Relaxed structures: ZrSe2

In a sheet of ZrSe2, a fraction x of the Se atoms was replaced by Te. Every composition used one cell of 6 atoms with 4 of these sites, and the atoms and the in-plane lattice relaxed.

A sheet of Zr2TeSe3, relaxed in PBEsol (VASP):
6
Lattice="5.6678 3.2723 0 -1.8833 3.2619 0 0 0 16.2255" pbc="T T F"
Se 0.019 2.186 6.52
Se 3.769 2.176 6.495
Zr 1.913 3.279 8.038
Zr 5.64 3.256 8.052
Se 3.79 4.363 9.63
Te 1.882 1.086 9.941

A sheet of ZrTeSe, relaxed in PBEsol (VASP):
6
Lattice="5.7277 3.3069 0 -1.8874 3.2691 0 0 0 16.2934" pbc="T T F"
Te 3.824 2.208 6.273
Se 0.023 2.193 6.612
Zr 0 0 8.147
Zr 1.92 3.288 8.147
Se 3.817 4.383 9.682
Te 1.904 1.099 10.02

A sheet of ZrTeSe, relaxed in PBE (Quantum ESPRESSO):
6
Lattice="5.8436 3.3738 0 -1.9228 3.3303 0 0 0 16.2934" pbc="T T F"
Te 3.9 2.252 6.272
Se 0.027 2.236 6.621
Zr 0 0 8.147
Zr 1.96 3.352 8.147
Se 3.894 4.468 9.672
Te 1.943 1.122 10.021

A sheet of Zr2Te3Se, relaxed in PBEsol (VASP):
6
Lattice="5.7906 3.3432 0 -1.9178 3.3217 0 0 0 16.3613" pbc="T T F"
Te 0.021 2.226 6.41
Te 3.856 2.226 6.38
Zr 1.964 3.349 8.243
Zr 5.763 3.327 8.256
Se 3.868 4.448 9.743
Te 1.918 1.107 10.051
